Crystal record: C12H4At4Se2S4 (P-1)

This crystal was modelled from C12H4I4O2S4 (P-1) by replacing O by Se, then replacing I by At.

How was it computed?
The geometry is from r2SCAN+rVV10 (our DFT code, 620 eV cutoff) under symmetry constraints.

Computing times, on virtual CPUs of a shared AMD EPYC server
Method | k-points | One run
r2SCAN+rVV10 (our DFT code) | 4×5×4 | 2.1 min on 4 CPUs
r2SCAN+rVV10 (VASP) | 4×5×4 | not given
MS1 (VASP) | 4×5×4 | not given
r2SCAN+SOC (our DFT code) | 4×5×4 | 3.5 min on 12 CPUs
HSE06 (VASP) | 2×3×2 | not given
One run is the wall time to compute the 26-atom cell from scratch, at fixed geometry with those k-points, plus any analysis of its bands, orbitals and charges, which differs between methods.

The formation energy's elemental references include diamond-cubic C and the S8 molecule. Spin-orbit coupling splits the 6p bands of At by 2 eV or more, so the gaps, masses and densities of states of a method without it are rough. The density of states is a broadened average over interpolated bands, and can be 20% or more from the value at the Fermi level itself.

Where are the atoms?
The crystal is triclinic, P-1 (No. 2), with a = 7.459 Å, b = 8.521 Å, c = 8.998 Å, α = 66.5°, β = 68.7°, γ = 69.7°. Its sites are H 2i (0.680, 0.292, 0.001), 2i (0.100, 0.969, 0.108); C 2i (0.644, 0.382, 0.411), 2i (0.394, 0.433, 0.664), 2i (0.530, 0.319, 0.576), 2i (0.038, 0.559, 0.424), 2i (0.225, 0.696, 0.125), 2i (0.107, 0.832, 0.181); Se 2i (0.848, 0.227, 0.302); S 2i (0.041, 0.216, 0.617), 2i (0.212, 0.488, 0.261); At 2i (0.234, 0.334, 0.930), 2i (0.575, 0.030, 0.694).

What does the calculation predict?
Formation energy (eV/atom): r2SCAN+rVV10 gives 0.265
Volume per atom (Å³): r2SCAN+rVV10 gives 18.26
Density of states within 0.4 eV of E_F (states/eV per atom): r2SCAN+rVV10 gives 0.23

It has no band gap in r2SCAN+rVV10.

What is known of its stability?
In r2SCAN+rVV10 it is unstable against its elements.